TiTaCu5Pt (Pmm2)

TiTaCu5Pt was modelled from TiTaCo5Pt (Pmm2; itself made from TiCo3 by substitution) by replacing Co by Cu.

How was it computed?
We optimised the atoms and lattice with plane-wave r2SCAN, keeping the symmetry. For comparison we relaxed it with PBEsol and the machine-learned potential PET-OMat-S.

Computing times, on virtual CPUs of a shared AMD EPYC server
Method | k-points | One run
r2SCAN | 10×10×5 | 2.1 min on 1 CPU
PBEsol | 10×10×5 | 86 s on 1 CPU
r2SCAN (second run) | 10×10×5 | 85 s on 1 CPU
PET-OMat-S | n/a | under 1 s on 1 CPU
One run is the wall time to compute the 8-atom cell from scratch, at fixed geometry with those k-points, plus any analysis of its bands, orbitals and charges, which differs between methods.

The cell's proportions changed by 74% as it relaxed. The density of states is a broadened average over interpolated bands, and can be 20% or more from the value at the Fermi level itself.

What does the calculation predict?
Property | r2SCAN | PBEsol | PET-OMat-S
Formation energy (eV/atom) | −0.043 | −0.048 | −0.055
Volume per atom (Å³) | 13.59 | 13.38 | 13.89
Bulk modulus (GPa) | 171 | 177 | 154
Density of states at E_F (states/eV per atom) | 0.67 | 0.70 | n/a
Shear modulus (GPa) | 45 | 51 | 53
Debye temperature from elasticity (K) | 281 | 297 | 303
Highest phonon at Γ (cm⁻¹) | n/a | 272 | 263

It has no band gap in r2SCAN.

What is known of its stability?
At 0 K, PBEsol finds no imaginary vibration at the zone centre.

Where are the atoms?
data_TiTaCu5Pt
_symmetry_space_group_name_H-M 'Pmm2'
_symmetry_Int_Tables_number 25
_cell_length_a 2.679
_cell_length_b 4.395
_cell_length_c 9.237
_cell_angle_alpha 90
_cell_angle_beta 90
_cell_angle_gamma 90
loop_
_atom_site_label
_atom_site_fract_x
_atom_site_fract_y
_atom_site_fract_z
Ti1 0 0 0.0469
Cu1 0.5 0.5 0.9599
Cu2 0.5 0 0.2906
Cu3 0 0.5 0.2095
Cu4 0.5 0.5 0.4473
Cu5 0 0.5 0.7071
Ta1 0 0 0.5396
Pt1 0.5 0 0.799